Relaxed structures: RbCrSe2

One point defect at a time was put into RbCrSe2: Se vacancy (site 1 of 2); Se vacancy (site 2 of 2); Cu interstitial. The perfect cell has 28 atoms. Its lattice was held, and the atoms relaxed.

A neutral Se vacancy (site 1 of 2) in RbCrSe2 (R3m), 28-atom cell, spin-polarized, relaxed in r2SCAN (VASP):
{"group": "R3", "cell": {"a": 10.187, "c": 23.264}, "sites": [["Cr", "3a", 0, 0, 0.0246], ["Cr", "9b", 0.0447, 0.2384, 0.6928], ["Cr", "9b", 0.1302, 0.7178, 0.0218], ["Rb", "3a", 0, 0, 0.8545], ["Rb", "9b", 0.04, 0.2333, 0.5243], ["Rb", "9b", 0.1448, 0.7182, 0.8586], ["Se", "3a", 0, 0, 0.6353], ["Se", "9b", 0.0477, 0.2331, 0.3039], ["Se", "9b", 0.0495, 0.2382, 0.0831], ["Se", "9b", 0.1403, 0.7145, 0.4169], ["Se", "9b", 0.1581, 0.7291, 0.6314]]}

A neutral Se vacancy (site 1 of 2) in RbCrSe2 (R3m), 28-atom cell, spin-polarized, relaxed in PBEsol (GPAW):
{"group": "R3", "cell": {"a": 10.073, "c": 22.835}, "sites": [["Cr", "3a", 0, 0, 0.8822], ["Cr", "9b", 0.045, 0.2382, 0.5501], ["Cr", "9b", 0.1308, 0.7178, 0.8791], ["Rb", "3a", 0, 0, 0.7115], ["Rb", "9b", 0.0409, 0.2338, 0.3811], ["Rb", "9b", 0.1447, 0.7175, 0.7153], ["Se", "3a", 0, 0, 0.4928], ["Se", "9b", 0.0475, 0.2327, 0.1616], ["Se", "9b", 0.0494, 0.238, 0.9398], ["Se", "9b", 0.1402, 0.714, 0.2734], ["Se", "9b", 0.1564, 0.7274, 0.4893]]}

A neutral Se vacancy (site 2 of 2) in RbCrSe2 (R3m), 28-atom cell, spin-polarized, relaxed in r2SCAN (VASP):
{"group": "R3", "cell": {"a": 10.187, "c": 23.264}, "sites": [["Cr", "3a", 0, 0, 0.7401], ["Cr", "9b", 0.0503, 0.2532, 0.4099], ["Cr", "9b", 0.14, 0.7118, 0.7388], ["Rb", "3a", 0, 0, 0.5713], ["Rb", "9b", 0.0505, 0.2394, 0.2358], ["Rb", "9b", 0.1465, 0.7232, 0.5722], ["Se", "3a", 0, 0, 0.1292], ["Se", "9b", 0.0489, 0.2405, 0.0143], ["Se", "9b", 0.0611, 0.2378, 0.7994], ["Se", "9b", 0.1439, 0.7166, 0.3481], ["Se", "9b", 0.1474, 0.7136, 0.1275]]}

A neutral Se vacancy (site 2 of 2) in RbCrSe2 (R3m), 28-atom cell, spin-polarized, relaxed in PBEsol (GPAW):
{"group": "R3", "cell": {"a": 10.073, "c": 22.835}, "sites": [["Cr", "3a", 0, 0, 0.3114], ["Cr", "9b", 0.0504, 0.253, 0.9814], ["Cr", "9b", 0.1407, 0.7122, 0.3104], ["Rb", "3a", 0, 0, 0.1426], ["Rb", "9b", 0.0505, 0.2394, 0.8073], ["Rb", "9b", 0.1454, 0.7218, 0.1434], ["Se", "3a", 0, 0, 0.7004], ["Se", "9b", 0.0482, 0.24, 0.5863], ["Se", "9b", 0.0594, 0.2378, 0.3702], ["Se", "9b", 0.1441, 0.7165, 0.9202], ["Se", "9b", 0.1477, 0.7136, 0.6985]]}

A neutral Cu interstitial in RbCrSe2 (R3m), 28-atom cell, spin-polarized, relaxed in r2SCAN (VASP):
{"group": "R3", "cell": {"a": 10.187, "c": 23.264}, "sites": [["Cr", "3a", 0, 0, 0.3096], ["Cr", "9b", 0.0497, 0.2374, 0.9775], ["Cr", "9b", 0.1329, 0.7173, 0.3101], ["Cu", "3a", 0, 0, 0.5892], ["Rb", "3a", 0, 0, 0.1421], ["Rb", "9b", 0.0509, 0.2352, 0.8065], ["Rb", "9b", 0.1417, 0.717, 0.1401], ["Se", "3a", 0, 0, 0.6985], ["Se", "3a", 0, 0, 0.9194], ["Se", "9b", 0.0475, 0.2372, 0.367], ["Se", "9b", 0.0526, 0.2494, 0.5802], ["Se", "9b", 0.1444, 0.7154, 0.7008], ["Se", "9b", 0.1477, 0.7187, 0.9181]]}

A neutral Cu interstitial in RbCrSe2 (R3m), 28-atom cell, spin-polarized, relaxed in PBEsol (GPAW):
{"group": "R3", "cell": {"a": 10.073, "c": 22.835}, "sites": [["Cr", "3a", 0, 0, 0.4528], ["Cr", "9b", 0.0504, 0.2375, 0.121], ["Cr", "9b", 0.1346, 0.7171, 0.4527], ["Cu", "3a", 0, 0, 0.7307], ["Rb", "3a", 0, 0, 0.2847], ["Rb", "9b", 0.0513, 0.2352, 0.9493], ["Rb", "9b", 0.1419, 0.7167, 0.2826], ["Se", "3a", 0, 0, 0.063], ["Se", "3a", 0, 0, 0.8413], ["Se", "9b", 0.0479, 0.2377, 0.5094], ["Se", "9b", 0.0521, 0.2517, 0.7236], ["Se", "9b", 0.1441, 0.7162, 0.8432], ["Se", "9b", 0.147, 0.7181, 0.0616]]}
